Relaxed structures: Sc2Ge

Films of Sc2Ge with (001) faces were cut to different thicknesses. Each has the bulk's composition, and bare surfaces. The in-plane lattice was held at the bulk's, and all atoms relaxed.

The (001) surface of Sc2Ge (P4/nmm), 7.4 Å film, relaxed in r2SCAN:
6
Lattice="4.0727 0 0 0 4.0727 0 0 0 18.2346" pbc="T T F"
Sc 0 2.036 6.594
Ge 2.036 0 7.025
Sc 0 0 9.117
Sc 2.036 2.036 9.117
Ge 0 2.036 11.21
Sc 2.036 0 11.641

The (001) surface of Sc2Ge (P4/nmm), 7.4 Å film, relaxed in PBEsol:
6
Lattice="4.0215 0 0 0 4.0215 0 0 0 18.2346" pbc="T T F"
Sc 0 2.011 6.611
Ge 2.011 0 7.033
Sc 0 0 9.117
Sc 2.011 2.011 9.117
Ge 0 2.011 11.202
Sc 2.011 0 11.624

The (001) surface of Sc2Ge (P4/nmm), 7.4 Å film, relaxed in r2SCAN+rVV10:
6
Lattice="4.0583 0 0 0 4.0583 0 0 0 18.2346" pbc="T T F"
Sc 0 2.029 6.592
Ge 2.029 0 7.028
Sc 0 0 9.117
Sc 2.029 2.029 9.117
Ge 0 2.029 11.207
Sc 2.029 0 11.642

The (001) surface of Sc2Ge (P4/nmm), 14.8 Å film, relaxed in r2SCAN:
12
Lattice="4.0727 0 0 0 4.0727 0 0 0 25.6531" pbc="T T F"
Sc 0 2.036 6.563
Ge 2.036 0 7.004
Sc 0 0 9.084
Sc 2.036 2.036 9.084
Ge 0 2.036 11.145
Sc 2.036 0 11.703
Sc 0 2.036 13.95
Ge 2.036 0 14.508
Sc 0 0 16.57
Sc 2.036 2.036 16.57
Ge 0 2.036 18.649
Sc 2.036 0 19.09

The (001) surface of Sc2Ge (P4/nmm), 14.8 Å film, relaxed in PBEsol:
12
Lattice="4.0215 0 0 0 4.0215 0 0 0 25.6531" pbc="T T F"
Sc 0 2.011 6.6
Ge 2.011 0 7.033
Sc 0 0 9.104
Sc 2.011 2.011 9.104
Ge 0 2.011 11.156
Sc 2.011 0 11.715
Sc 0 2.011 13.938
Ge 2.011 0 14.497
Sc 0 0 16.55
Sc 2.011 2.011 16.55
Ge 0 2.011 18.62
Sc 2.011 0 19.053

The (001) surface of Sc2Ge (P4/nmm), 14.8 Å film, relaxed in r2SCAN+rVV10:
12
Lattice="4.0583 0 0 0 4.0583 0 0 0 25.6531" pbc="T T F"
Sc 0 2.029 6.568
Ge 2.029 0 7.014
Sc 0 0 9.09
Sc 2.029 2.029 9.09
Ge 0 2.029 11.15
Sc 2.029 0 11.706
Sc 0 2.029 13.947
Ge 2.029 0 14.503
Sc 0 0 16.563
Sc 2.029 2.029 16.563
Ge 0 2.029 18.639
Sc 2.029 0 19.085

The (001) surface of Sc2Ge (P4/nmm), 22.3 Å film, relaxed in r2SCAN:
18
Lattice="4.0727 0 0 0 4.0727 0 0 0 33.0716" pbc="T T F"
Sc 0 2.036 6.542
Ge 2.036 0 6.984
Sc 0 0 9.062
Sc 2.036 2.036 9.062
Ge 0 2.036 11.12
Sc 2.036 0 11.686
Sc 0 2.036 13.917
Ge 2.036 0 14.491
Sc 0 0 16.536
Sc 2.036 2.036 16.536
Ge 0 2.036 18.581
Sc 2.036 0 19.154
Sc 0 2.036 21.386
Ge 2.036 0 21.952
Sc 0 0 24.01
Sc 2.036 2.036 24.01
Ge 0 2.036 26.087
Sc 2.036 0 26.529

The (001) surface of Sc2Ge (P4/nmm), 22.3 Å film, relaxed in PBEsol:
18
Lattice="4.0215 0 0 0 4.0215 0 0 0 33.0716" pbc="T T F"
Sc 0 2.011 6.6
Ge 2.011 0 7.034
Sc 0 0 9.102
Sc 2.011 2.011 9.102
Ge 0 2.011 11.151
Sc 2.011 0 11.719
Sc 0 2.011 13.924
Ge 2.011 0 14.502
Sc 0 0 16.536
Sc 2.011 2.011 16.536
Ge 0 2.011 18.57
Sc 2.011 0 19.148
Sc 0 2.011 21.352
Ge 2.011 0 21.92
Sc 0 0 23.97
Sc 2.011 2.011 23.97
Ge 0 2.011 26.038
Sc 2.011 0 26.472

The (001) surface of Sc2Ge (P4/nmm), 22.3 Å film, relaxed in r2SCAN+rVV10:
18
Lattice="4.0583 0 0 0 4.0583 0 0 0 33.0716" pbc="T T F"
Sc 0 2.029 6.554
Ge 2.029 0 7.001
Sc 0 0 9.075
Sc 2.029 2.029 9.075
Ge 0 2.029 11.132
Sc 2.029 0 11.697
Sc 0 2.029 13.921
Ge 2.029 0 14.493
Sc 0 0 16.536
Sc 2.029 2.029 16.536
Ge 0 2.029 18.579
Sc 2.029 0 19.151
Sc 0 2.029 21.375
Ge 2.029 0 21.94
Sc 0 0 23.996
Sc 2.029 2.029 23.996
Ge 0 2.029 26.07
Sc 2.029 0 26.518
